Relaxed structures: PtPd2Cu9

The Pd and Pt atoms of PtPd2Cu9 were arranged in different patterns on the sites that they share. All patterns used one cell of 24 atoms with 6 of these sites, and the atoms and the lattice relaxed.

PtPd2Cu9 (P4/mmm), relaxed in PBEsol (GPAW):
{"group": "P4/mmm", "cell": {"a": 3.671, "c": 10.998}, "sites": [["Cu", "1c", 0.5, 0.5, 0], ["Cu", "2e", 0, 0.5, 0.5], ["Cu", "2h", 0.5, 0.5, 0.3339], ["Cu", "4i", 0, 0.5, 0.1673], ["Pd", "2g", 0, 0, 0.3338], ["Pt", "1a", 0, 0, 0]]}

PtPd2Cu9 (I4/mmm), I4/mmm order with 67% unlike pairs, relaxed in PBEsol (GPAW):
{"group": "I4/mmm", "cell": {"a": 5.19, "c": 22.003}, "sites": [["Cu", "4c", 0, 0.5, 0], ["Cu", "8f", 0.25, 0.25, 0.25], ["Cu", "8g", 0, 0.5, 0.1665], ["Cu", "16m", 0.2499, 0.2499, 0.4168], ["Pd", "2a", 0, 0, 0], ["Pd", "2b", 0, 0, 0.5], ["Pd", "4e", 0, 0, 0.1663], ["Pt", "4e", 0, 0, 0.3331]]}

PtPd2Cu9 (I4/mmm), I4/mmm order with 56% unlike pairs, relaxed in r2SCAN (VASP):
{"group": "I4/mmm", "cell": {"a": 5.198, "c": 22.143}, "sites": [["Cu", "4d", 0, 0.5, 0.25], ["Cu", "8g", 0, 0.5, 0.0834], ["Cu", "8h", 0.2493, 0.2493, 0.5], ["Cu", "16m", 0.2499, 0.2499, 0.3332], ["Pd", "4e", 0, 0, 0.083], ["Pd", "4e", 0, 0, 0.2494], ["Pt", "4e", 0, 0, 0.4162]]}

PtPd2Cu9 (I4/mmm), I4/mmm order with 56% unlike pairs, relaxed in PBEsol (GPAW):
{"group": "I4/mmm", "cell": {"a": 5.188, "c": 22.024}, "sites": [["Cu", "4d", 0, 0.5, 0.25], ["Cu", "8g", 0, 0.5, 0.0835], ["Cu", "8h", 0.2497, 0.2497, 0.5], ["Cu", "16m", 0.25, 0.25, 0.3332], ["Pd", "4e", 0, 0, 0.0831], ["Pd", "4e", 0, 0, 0.2495], ["Pt", "4e", 0, 0, 0.4162]]}
